Relaxed structures: HfPtSe4

Biaxial strain was applied to HfPtSe4 in the (100) plane. Positive strain is tensile. Indices refer to the conventional cell of the ordered crystal (C2/m). The atoms and the rest of the lattice relaxed, so that the only stress is the imposed one.

HfPtSe4 (C2/m), unstable to distortion according to a learned potential, relaxed in LDA (GPAW):
{"group": "C2/m", "cell": {"a": 13.041, "b": 3.676, "c": 6.019, "beta": 114.03}, "sites": [["Hf", "2d", 0, 0.5, 0.5], ["Pt", "2a", 0, 0, 0], ["Se", "4i", 0.1264, 0.5, 0.9717], ["Se", "4i", 0.1323, 0, 0.4469]]}

HfPtSe4 (C2/m), unstable to distortion according to a learned potential, relaxed in vdW-DF-C09 (SIESTA):
{"group": "C2/m", "cell": {"a": 13.168, "b": 3.712, "c": 6.079, "beta": 114.36}, "sites": [["Hf", "2d", 0, 0.5, 0.5], ["Pt", "2a", 0, 0, 0], ["Se", "4i", 0.1289, 0.5, 0.9721], ["Se", "4i", 0.1332, 0, 0.4522]]}

HfPtSe4 (C2/m), -2% biaxial strain in the (100) plane, relaxed in r2SCAN+rVV10 (VASP):
{"group": "C2/m", "cell": {"a": 13.529, "b": 3.653, "c": 6.085, "beta": 111.51}, "sites": [["Hf", "2d", 0, 0.5, 0.5], ["Pt", "2a", 0, 0, 0], ["Se", "4i", 0.1212, 0.5, 0.9558], ["Se", "4i", 0.1267, 0, 0.4316]]}

HfPtSe4 (C2/m), -2% biaxial strain in the (100) plane, relaxed in rev-vdW-DF2 (VASP):
{"group": "C2/m", "cell": {"a": 13.478, "b": 3.662, "c": 6.028, "beta": 112.17}, "sites": [["Hf", "2d", 0, 0.5, 0.5], ["Pt", "2a", 0, 0, 0], ["Se", "4i", 0.1253, 0.5, 0.9636], ["Se", "4i", 0.1303, 0, 0.4414]]}

HfPtSe4 (C2/m), -2% biaxial strain in the (100) plane, relaxed in vdW-DF-C09 (SIESTA):
{"group": "C2/m", "cell": {"a": 13.261, "b": 3.637, "c": 5.956, "beta": 112.81}, "sites": [["Hf", "2d", 0, 0.5, 0.5], ["Pt", "2a", 0, 0, 0], ["Se", "4i", 0.13, 0.5, 0.9692], ["Se", "4i", 0.1339, 0, 0.45]]}

HfPtSe4 (C2/m), -1% biaxial strain in the (100) plane, relaxed in r2SCAN+rVV10 (VASP):
{"group": "C2/m", "cell": {"a": 13.535, "b": 3.69, "c": 6.147, "beta": 112.8}, "sites": [["Hf", "2d", 0, 0.5, 0.5], ["Pt", "2a", 0, 0, 0], ["Se", "4i", 0.1206, 0.5, 0.96], ["Se", "4i", 0.1264, 0, 0.4355]]}

HfPtSe4 (C2/m), -1% biaxial strain in the (100) plane, relaxed in rev-vdW-DF2 (VASP):
{"group": "C2/m", "cell": {"a": 13.434, "b": 3.699, "c": 6.089, "beta": 112.93}, "sites": [["Hf", "2d", 0, 0.5, 0.5], ["Pt", "2a", 0, 0, 0], ["Se", "4i", 0.1246, 0.5, 0.965], ["Se", "4i", 0.1299, 0, 0.4425]]}

HfPtSe4 (C2/m), -1% biaxial strain in the (100) plane, relaxed in vdW-DF-C09 (SIESTA):
{"group": "C2/m", "cell": {"a": 13.22, "b": 3.675, "c": 6.017, "beta": 113.61}, "sites": [["Hf", "2d", 0, 0.5, 0.5], ["Pt", "2a", 0, 0, 0], ["Se", "4i", 0.1295, 0.5, 0.9709], ["Se", "4i", 0.1336, 0, 0.4512]]}

HfPtSe4 (C2/m), +1% biaxial strain in the (100) plane, relaxed in r2SCAN+rVV10 (VASP):
{"group": "C2/m", "cell": {"a": 13.456, "b": 3.765, "c": 6.267, "beta": 114.19}, "sites": [["Hf", "2d", 0, 0.5, 0.5], ["Pt", "2a", 0, 0, 0], ["Se", "4i", 0.1195, 0.5, 0.9623], ["Se", "4i", 0.1254, 0, 0.4369]]}

HfPtSe4 (C2/m), +1% biaxial strain in the (100) plane, relaxed in rev-vdW-DF2 (VASP):
{"group": "C2/m", "cell": {"a": 13.316, "b": 3.774, "c": 6.208, "beta": 114.01}, "sites": [["Hf", "2d", 0, 0.5, 0.5], ["Pt", "2a", 0, 0, 0], ["Se", "4i", 0.1234, 0.5, 0.9659], ["Se", "4i", 0.1291, 0, 0.4422]]}

HfPtSe4 (C2/m), +1% biaxial strain in the (100) plane, relaxed in vdW-DF-C09 (SIESTA):
{"group": "C2/m", "cell": {"a": 13.089, "b": 3.749, "c": 6.135, "beta": 114.83}, "sites": [["Hf", "2d", 0, 0.5, 0.5], ["Pt", "2a", 0, 0, 0], ["Se", "4i", 0.1285, 0.5, 0.9722], ["Se", "4i", 0.1329, 0, 0.4515]]}

HfPtSe4 (C2/m), +2% biaxial strain in the (100) plane, relaxed in r2SCAN+rVV10 (VASP) (doubtful: two programs disagree under rev-vdW-DF2):
{"group": "C2/m", "cell": {"a": 13.397, "b": 3.802, "c": 6.328, "beta": 114.72}, "sites": [["Hf", "2d", 0, 0.5, 0.5], ["Pt", "2a", 0, 0, 0], ["Se", "4i", 0.119, 0.5, 0.9625], ["Se", "4i", 0.1249, 0, 0.4364]]}

HfPtSe4 (C2/m), +2% biaxial strain in the (100) plane, relaxed in rev-vdW-DF2 (VASP) (doubtful: two programs disagree under rev-vdW-DF2):
{"group": "C2/m", "cell": {"a": 13.21, "b": 3.811, "c": 6.269, "beta": 114.56}, "sites": [["Hf", "2d", 0, 0.5, 0.5], ["Pt", "2a", 0, 0, 0], ["Se", "4i", 0.1233, 0.5, 0.966], ["Se", "4i", 0.1289, 0, 0.4419]]}

HfPtSe4 (C2/m), +2% biaxial strain in the (100) plane, relaxed in LDA (GPAW):
{"group": "C2/m", "cell": {"a": 12.882, "b": 3.75, "c": 6.134, "beta": 115.26}, "sites": [["Hf", "2d", 0, 0.5, 0.5], ["Pt", "2a", 0, 0, 0], ["Se", "4i", 0.1258, 0.5, 0.9729], ["Se", "4i", 0.1318, 0, 0.4473]]}

HfPtSe4 (C2/m), +2% biaxial strain in the (100) plane, relaxed in vdW-DF-C09 (SIESTA):
{"group": "C2/m", "cell": {"a": 13.017, "b": 3.786, "c": 6.195, "beta": 115.29}, "sites": [["Hf", "2d", 0, 0.5, 0.5], ["Pt", "2a", 0, 0, 0], ["Se", "4i", 0.128, 0.5, 0.972], ["Se", "4i", 0.1324, 0, 0.4506]]}

HfPtSe4 (C2/m), +2% biaxial strain in the (100) plane, other dimensions held, relaxed in r2SCAN+rVV10 (VASP):
{"group": "C2/m", "cell": {"a": 13.564, "b": 3.802, "c": 6.333, "beta": 114.13}, "sites": [["Hf", "2d", 0, 0.5, 0.5], ["Pt", "2a", 0, 0, 0], ["Se", "4i", 0.1169, 0.5, 0.9596], ["Se", "4i", 0.1231, 0, 0.4335]]}

HfPtSe4 (C2/m), +2% biaxial strain in the (100) plane, other dimensions held, relaxed in rev-vdW-DF2 (VASP):
{"group": "C2/m", "cell": {"a": 13.429, "b": 3.811, "c": 6.274, "beta": 114.04}, "sites": [["Hf", "2d", 0, 0.5, 0.5], ["Pt", "2a", 0, 0, 0], ["Se", "4i", 0.1206, 0.5, 0.9634], ["Se", "4i", 0.1268, 0, 0.4391]]}

HfPtSe4 (C2/m), +2% biaxial strain in the (100) plane, other dimensions held, relaxed in vdW-DF-C09 (SIESTA):
{"group": "C2/m", "cell": {"a": 13.212, "b": 3.786, "c": 6.2, "beta": 114.75}, "sites": [["Hf", "2d", 0, 0.5, 0.5], ["Pt", "2a", 0, 0, 0], ["Se", "4i", 0.1256, 0.5, 0.9694], ["Se", "4i", 0.1306, 0, 0.448]]}
